Relaxed structures: Ag6TeO8

One point defect at a time was put into Ag6TeO8: O vacancy (next to 1 O); Ag interstitial. The perfect cell has 30 atoms. Its lattice was held, and the atoms relaxed.

Ag6TeO8 (R-3), relaxed in r2SCAN:
{"group": "R-3", "cell": {"a": 8.812, "c": 9.093}, "sites": [["Ag", "18f", 0.0361, 0.786, 0.6909], ["O", "6c", 0, 0, 0.4242], ["O", "18f", 0.0818, 0.8723, 0.1217], ["Te", "3a", 0, 0, 0]]}

Ag6TeO8 (R-3), relaxed in r2SCAN+D3(BJ)-ATM:
{"group": "R-3", "cell": {"a": 8.776, "c": 9.073}, "sites": [["Ag", "18f", 0.0338, 0.7845, 0.6899], ["O", "6c", 0, 0, 0.4237], ["O", "18f", 0.0793, 0.8694, 0.1219], ["Te", "3a", 0, 0, 0]]}

A neutral O vacancy (next to 1 O) in Ag6TeO8 (R-3), 30-atom cell, relaxed in r2SCAN:
{"group": "R-3", "cell": {"a": 8.812, "c": 18.186}, "sites": [["Ag", "18f", 0.0371, 0.8186, 0.4142], ["Ag", "18f", 0.0393, 0.7852, 0.9034], ["O", "3b", 0, 0, 0.5], ["O", "6c", 0, 0, 0.0372], ["O", "18f", 0.0825, 0.8739, 0.1867], ["O", "18f", 0.0934, 0.8823, 0.6905], ["Te", "6c", 0, 0, 0.2497]]}

A neutral O vacancy (next to 1 O) in Ag6TeO8 (R-3), 30-atom cell, relaxed in PBEsol:
{"group": "R3", "cell": {"a": 8.756, "c": 18.266}, "sites": [["Ag", "9b", 0.0368, 0.8221, 0.6627], ["Ag", "9b", 0.0372, 0.7816, 0.151], ["Ag", "9b", 0.1149, 0.411, 0.0131], ["Ag", "9b", 0.1555, 0.4522, 0.5013], ["O", "3a", 0, 0, 0.212], ["O", "3a", 0, 0, 0.2855], ["O", "3a", 0, 0, 0.7486], ["O", "9b", 0.0917, 0.8784, 0.4354], ["O", "9b", 0.1066, 0.8916, 0.9392], ["O", "9b", 0.2118, 0.4533, 0.7287], ["O", "9b", 0.215, 0.1066, 0.5582], ["Te", "3a", 0, 0, 0.4985], ["Te", "3a", 0, 0, 0.9989]]}

A neutral O vacancy (next to 1 O) in Ag6TeO8 (R-3), 30-atom cell, relaxed in r2SCAN+D3(BJ)-ATM:
{"group": "R-3", "cell": {"a": 8.776, "c": 18.146}, "sites": [["Ag", "18f", 0.0354, 0.8167, 0.4142], ["Ag", "18f", 0.0376, 0.7844, 0.9039], ["O", "3b", 0, 0, 0.5], ["O", "6c", 0, 0, 0.0375], ["O", "18f", 0.0804, 0.8713, 0.1866], ["O", "18f", 0.0903, 0.8786, 0.6904], ["Te", "6c", 0, 0, 0.2497]]}

A neutral Ag interstitial in Ag6TeO8 (R-3), 30-atom cell, relaxed in r2SCAN:
31
Lattice="0 5.0876 6.062 4.406 2.5438 -6.062 -4.406 2.5438 -6.062" pbc="T T T"
O 0.102 5.183 -8.185
O -3.119 3.462 -7.089
O 0.39 8.454 -7.086
O 0.004 5.115 -6.79
Te -0.008 10.068 -6.052
Ag -0.788 6.958 -5.871
Ag -1.274 3.414 -5.831
Ag 1.987 4.917 -5.376
O 4.024 4.029 -5.033
O 0.181 3.818 -4.187
O -1.601 5.905 -4.1
Ag -0.006 1.731 -3.899
O 1.081 6.41 -3.917
Ag -3.371 4.477 -3.377
Ag 2.456 2.964 -3.174
Ag 0.626 8.404 -3.057
Te -0.164 5.286 -2.948
Ag -2.37 7.69 -2.908
Ag 3.08 5.88 -2.666
O -1.539 4.316 -1.992
O 1.299 4.578 -1.884
Ag -1.511 2.266 -1.794
O -0.41 6.771 -1.715
O 3.016 7.911 -1.28
Ag 1.259 6.602 -0.257
Ag 1.007 3.029 -0.248
Ag -2.114 5.301 -0.053
O -0.263 4.553 0.678
O 3.085 6.531 1.066
O -2.979 7.025 1.237
O -0.106 4.71 2.071

A neutral Ag interstitial in Ag6TeO8 (R-3), 30-atom cell, relaxed in PBEsol:
31
Lattice="0 5.0554 6.0885 4.3781 2.5277 -6.0885 -4.3781 2.5277 -6.0885" pbc="T T T"
O 0.076 5.137 -8.238
O -3.054 3.45 -7.092
O 0.395 8.369 -7.143
O 0.013 5.075 -6.843
Te -0.013 9.98 -6.083
Ag -0.838 6.885 -5.937
Ag -1.354 3.504 -5.766
Ag 1.938 4.953 -5.446
O 3.958 3.995 -5.034
O 0.169 3.84 -4.28
O -1.564 5.995 -4.06
Ag 0.01 1.76 -3.959
O 1.182 6.38 -3.831
Ag -3.292 4.386 -3.519
Ag 2.448 2.954 -3.241
Ag 0.631 8.343 -3.039
Te -0.146 5.262 -2.935
Ag -2.332 7.712 -2.882
Ag 3.119 5.792 -2.646
O -1.6 4.272 -2.059
O 1.287 4.425 -1.898
Ag -1.444 2.255 -1.793
O -0.38 6.699 -1.628
O 3.012 7.866 -1.32
Ag 1.28 6.529 -0.275
Ag 0.981 3.017 -0.19
Ag -2.121 5.233 -0.078
O -0.3 4.519 0.706
O 3.013 6.457 1.044
O -2.966 6.921 1.248
O -0.145 4.727 2.084

A neutral Ag interstitial in Ag6TeO8 (R-3), 30-atom cell, relaxed in r2SCAN+D3(BJ)-ATM:
31
Lattice="0 5.0671 6.0487 4.3882 2.5335 -6.0487 -4.3882 2.5335 -6.0487" pbc="T T T"
O 0.098 5.172 -8.168
O -3.111 3.453 -7.085
O 0.397 8.414 -7.074
O 0.001 5.093 -6.769
Te -0.006 10.026 -6.045
Ag -0.787 6.928 -5.861
Ag -1.246 3.374 -5.837
Ag 1.978 4.904 -5.36
O 4.002 4.012 -5.025
O 0.189 3.796 -4.167
O -1.605 5.869 -4.1
Ag -0.019 1.715 -3.881
O 1.068 6.395 -3.913
Ag -3.363 4.462 -3.368
Ag 2.442 2.958 -3.163
Ag 0.631 8.381 -3.049
Te -0.17 5.268 -2.94
Ag -2.346 7.683 -2.921
Ag 3.064 5.85 -2.664
O -1.538 4.299 -1.982
O 1.292 4.578 -1.868
Ag -1.513 2.254 -1.784
O -0.425 6.755 -1.715
O 2.994 7.868 -1.281
Ag 1.022 3.012 -0.246
Ag 1.239 6.585 -0.247
Ag -2.099 5.274 -0.042
O -0.246 4.528 0.679
O 3.076 6.493 1.063
O -2.956 7.006 1.231
O -0.096 4.674 2.078
